Relaxed structures: HfZrN2

Films of HfZrN2 with (110) faces were cut to different thicknesses. Each has the bulk's composition, and bare surfaces. Indices refer to the conventional cell of the ordered crystal (P4/mmm). On the cubic axes of the simpler crystal in which Zr and Hf aren't told apart, (110) is of the type {100}. The in-plane lattice was held at the bulk's, and all atoms relaxed.

The (110) surface of HfZrN2 (P4/mmm), 4.6 Å film, relaxed in PBE (GPAW):
8
Lattice="4.5634 0 0 0 4.5678 0 0 0 15.2835" pbc="T T F"
N 0 0 6.466
N 2.282 2.284 6.508
Hf 2.282 0 6.568
Zr 0 2.284 6.565
Zr 0 0 8.718
Hf 2.282 2.284 8.716
N 2.282 0 8.776
N 0 2.284 8.818
